Relaxed structures: ZrSi2

In ZrSi2, one Zr atom in 10 was replaced by In or Sn. All runs used one cell of 30 atoms, in which the atoms and the lattice relaxed.

In substituting for Zr in ZrSi2 (C2/c), 1 in 10, relaxed in r2SCAN:
30
Lattice="3.6988 0 7.3123 -7.4062 0 3.6605 -1.8494 -7.5797 -3.6562" pbc="T T T"
Si -3.708 -6.868 -0.897
Si -1.851 -3.799 -0.913
Zr -1.842 -5.982 0.917
In -5.554 -5.61 0.917
Si -0.023 -3.823 0.919
Si -3.58 -3.712 0.926
Si -1.835 -0.786 0.914
Si -7.4 -6.868 2.73
Si -3.717 -6.868 2.729
Si -0.001 -6.822 2.743
Zr -0.001 -1.655 2.743
Zr -7.422 -1.631 2.743
Zr -3.691 -1.641 2.729
Si -1.84 -3.801 2.764
Si -5.567 -3.688 2.866
Zr -5.557 -5.986 4.552
Zr -1.852 -5.986 4.594
Zr 1.84 -5.982 4.569
Si -3.704 -3.818 4.573
Si 0.021 -3.823 4.567
Si -5.554 -0.817 4.573
Si -1.855 -0.817 4.573
Si 1.832 -0.786 4.572
Si -1.841 -3.688 6.28
Si -3.692 -6.868 6.417
Si -5.569 -3.801 6.382
Zr -3.718 -1.641 6.417
Zr 0.013 -1.631 6.403
Si -3.829 -3.712 8.22
Si -1.855 -0.786 8.229

In substituting for Zr in ZrSi2 (C2/c), 1 in 10, relaxed in PBEsol:
30
Lattice="3.6996 0 7.324 -7.4035 0 3.6643 -1.8498 -7.3514 -3.662" pbc="T T T"
Si -3.682 -6.608 -0.915
Si -1.85 -3.68 -0.915
Zr -1.842 -5.816 0.929
In -5.552 -5.595 0.917
Si -0.023 -3.694 0.923
Si -3.596 -3.62 0.931
Si -1.838 -0.81 0.912
Si -7.422 -6.608 2.749
Si -3.696 -6.597 2.749
Si -0.001 -6.584 2.747
Zr -7.408 -1.557 2.739
Zr -3.695 -1.561 2.734
Zr -0.001 -1.56 2.747
Si -1.835 -3.675 2.775
Si -5.563 -3.604 2.845
Zr -5.566 -5.822 4.563
Zr -1.839 -5.822 4.595
Zr 1.841 -5.816 4.565
Si -3.702 -3.697 4.579
Si 0.021 -3.694 4.571
Si -5.554 -0.817 4.577
Si -1.851 -0.817 4.581
Si 1.837 -0.81 4.582
Si -1.841 -3.604 6.313
Si -3.709 -6.597 6.409
Si -5.57 -3.675 6.383
Zr -3.71 -1.561 6.424
Zr 0.003 -1.557 6.419
Si -3.809 -3.62 8.227
Si -1.853 -0.792 8.241

Sn substituting for Zr in ZrSi2 (C2/c), 1 in 10, relaxed in r2SCAN:
30
Lattice="3.6998 0 7.3351 -7.4092 0 3.6724 -1.8499 -7.6031 -3.6675" pbc="T T T"
Si -3.723 -6.899 -0.895
Si -1.851 -3.816 -0.916
Zr -1.835 -6.008 0.919
Sn -5.556 -5.62 0.92
Si -0.029 -3.832 0.922
Si -3.576 -3.718 0.933
Si -1.831 -0.784 0.921
Si -7.388 -6.899 2.735
Si -3.735 -6.899 2.733
Zr -7.435 -1.633 2.747
Zr -3.694 -1.636 2.744
Si -0.001 -6.861 2.751
Si -1.841 -3.809 2.775
Zr -0.001 -1.665 2.751
Si -5.572 -3.694 2.889
Zr -5.558 -6.006 4.585
Zr -1.854 -6.006 4.591
Zr 1.832 -6.008 4.584
Si -3.706 -3.826 4.588
Si 0.026 -3.832 4.581
Si -5.569 -0.824 4.587
Si -1.843 -0.824 4.588
Si 1.828 -0.784 4.582
Si -1.84 -3.694 6.286
Si -3.677 -6.899 6.443
Si -5.572 -3.809 6.4
Zr -3.718 -1.636 6.432
Zr 0.023 -1.633 6.428
Si -3.836 -3.718 8.242
Si -1.856 -0.776 8.255

Sn substituting for Zr in ZrSi2 (C2/c), 1 in 10, relaxed in PBEsol:
30
Lattice="3.6927 0 7.3213 -7.3916 0 3.6639 -1.8463 -7.4244 -3.6607" pbc="T T T"
Si -3.695 -6.697 -0.901
Si -1.847 -3.722 -0.915
Zr -1.835 -5.878 0.923
Sn -5.543 -5.586 0.917
Si -0.029 -3.735 0.922
Si -3.582 -3.636 0.932
Si -1.831 -0.801 0.917
Si -7.391 -6.697 2.736
Si -3.707 -6.695 2.738
Si -0.001 -6.659 2.746
Zr -7.412 -1.573 2.741
Zr -3.686 -1.578 2.737
Zr -0.001 -1.595 2.746
Si -1.835 -3.714 2.772
Si -5.559 -3.616 2.866
Zr -5.549 -5.876 4.569
Zr -1.844 -5.876 4.587
Zr 1.833 -5.878 4.569
Si -3.697 -3.732 4.578
Si 0.028 -3.735 4.57
Si -5.555 -0.84 4.575
Si -1.838 -0.84 4.58
Si 1.829 -0.801 4.575
Si -1.835 -3.616 6.29
Si -3.687 -6.695 6.418
Si -5.559 -3.714 6.384
Zr -3.708 -1.578 6.419
Zr 0.019 -1.573 6.415
Si -3.812 -3.636 8.224
Si -1.85 -0.796 8.239
